Relaxed structures: Si3N4

One point defect at a time was put into Si3N4: N vacancy (site 1 of 2); Si interstitial. The perfect cell has 28 atoms. Its lattice was held, and the atoms relaxed.

A neutral Si interstitial in Si3N4 (P63/m), 28-atom cell, relaxed in r2SCAN (VASP):
29
Lattice="0 0 5.8099 7.6044 0 0 -3.8022 6.5856 0" pbc="T T T"
Si 2.243 1.633 0.736
N -1.034 2.205 0.709
Si 3.999 4.01 0.743
N -1.311 6.475 0.712
Si 5.125 1.196 0.813
N 3.83 2.284 0.775
N 2.343 4.54 0.756
N 5.161 0.232 2.233
N 1.367 2.037 2.19
Si -0.222 2.76 2.153
N -0.023 4.463 2.157
N 4.801 4.525 2.181
Si 1.574 5.099 2.198
Si -1.385 5.526 2.179
N -1.122 2.352 3.532
Si 5.192 1.218 3.639
Si 2.23 1.603 3.64
N 3.821 2.252 3.638
Si 4.026 3.971 3.635
N 2.424 4.664 3.647
N -1.396 6.459 3.651
Si -0.206 2.59 4.991
N 5.285 0.228 5.14
N 1.534 2.244 5.089
N -0.053 4.38 5.053
N 4.816 4.466 5.096
Si 1.53 4.981 5.102
Si -1.371 5.477 5.085
Si 7.317 0.347 5.695
